Crystal record: WMoN2 (Pmm2)

This crystal was derived from WMoP2 (Pmm2; itself made from MoP by substitution) by replacing P by N.

We optimised the atoms and lattice with plane-wave PBEsol in VASP, keeping the symmetry. For comparison we relaxed it with the machine-learned potential PET-OMAD-S.

Computing times, on virtual CPUs of a shared server
Method | k-points | One run
PBEsol (VASP) | 14×14×8 | 1.7 min on 1 CPU
MS2 (VASP) | 14×14×8 | 2.8 min on 2 CPUs
PET-OMAD-S | n/a | under 1 s on 1 CPU
One run is the wall time to compute the 4-atom cell from scratch, at fixed geometry with those k-points, plus any analysis of its bands, orbitals and charges, which differs between methods.

The density of states is a broadened average over interpolated bands, and can be 20% or more from the value at the Fermi level itself. The Fermi velocity is from interpolated bands, which at times puts it 10 to 20% too low.

data_WMoN2
_symmetry_space_group_name_H-M 'Pmm2'
_symmetry_Int_Tables_number 25
_cell_length_a 2.846
_cell_length_b 2.852
_cell_length_c 4.939
_cell_angle_alpha 90
_cell_angle_beta 90
_cell_angle_gamma 90
loop_
_atom_site_label
_atom_site_fract_x
_atom_site_fract_y
_atom_site_fract_z
N1 0 0.5 0.6627
N2 0.5 0.5 0.1702
Mo1 0 0 0.005
W1 0.5 0 0.4954

Property | PBEsol | PET-OMAD-S
Formation energy (eV/atom) | −0.432 | −0.425
Volume per atom (Å³) | 10.02 | 10.00
Bulk modulus (GPa) | n/a | 342
Density of states at E_F (states/eV per atom) | 0.52 | n/a
Mean Fermi velocity (10⁵ m/s) | 5.6 | n/a

It has no band gap in PBEsol, and the states at the Fermi level are mainly Mo d and W d. Local-orbital PBE in the program CP2K disagrees on the formation energy, giving −0.252 eV/atom.

At 0 K, PET-OMAD-S finds no imaginary vibration in a supercell of 32 atoms.